Crystal record: MgTeO (R3)

The starting structure is that of MgO2 (Pa-3), with half of the O replaced by Te in one ordered arrangement.

How was it computed?
The geometry is from PBE (Quantum ESPRESSO, 80 Ry cutoff) under symmetry constraints. Single-point runs followed with the hybrid HSE06@PBE (GPAW). Values from the machine-learned potential MACE-MPA-0 follow a separate relaxation.

Computing times, on virtual CPUs of a shared server
Method | k-points | One run
PBE (Quantum ESPRESSO) | 5×5×5 | 2.9 min on 8 CPUs
r2SCAN (VASP) | 5×5×5 | not given
HSE06@PBE (GPAW) | 3×3×3 | not given
MACE-MPA-0 | n/a | under 1 s on 1 CPU
One run is the wall time to compute the 12-atom cell from scratch, at fixed geometry with those k-points, plus any analysis of its bands, orbitals and charges, which differs between methods.

A machine-learned potential finds that this structure, once disturbed, distorts and gains at least 45 meV per atom. The HSE06@PBE k-mesh misses a band edge, which was reached by a step of 0.24 eV along the PBE bands. Spin-orbit coupling is left out of the properties listed below, though the crystal holds Te.

What does the calculation predict?
Method | Band gap (eV) | Formation energy (eV/atom) | Volume per atom (Å³) | Bulk modulus (GPa)
PBE | 0.38 | −1.208 | 17.59 | n/a
HSE06@PBE | 0.81 | n/a | n/a | n/a
MACE-MPA-0 | n/a | −1.360 | 17.84 | 54

In PBE the gap is indirect; the valence edge is mainly Te p; the conduction edge is mainly Te p and O p.

What is known of its stability?
At 0 K, MACE-MPA-0 finds no imaginary vibration at the zone centre.

Where are the atoms?
data_MgTeO
_symmetry_space_group_name_H-M 'R3'
_symmetry_Int_Tables_number 146
_cell_length_a 8.374
_cell_length_b 8.374
_cell_length_c 10.429
_cell_angle_alpha 90
_cell_angle_beta 90
_cell_angle_gamma 120
loop_
_atom_site_label
_atom_site_fract_x
_atom_site_fract_y
_atom_site_fract_z
O1 0.4174 0.3031 0.1986
O2 0 0 0.6241
Mg1 0 0 0.931
Mg2 0.6395 0.0789 0.0009
Te1 0 0 0.4102
Te2 0.2643 0.0072 0.1455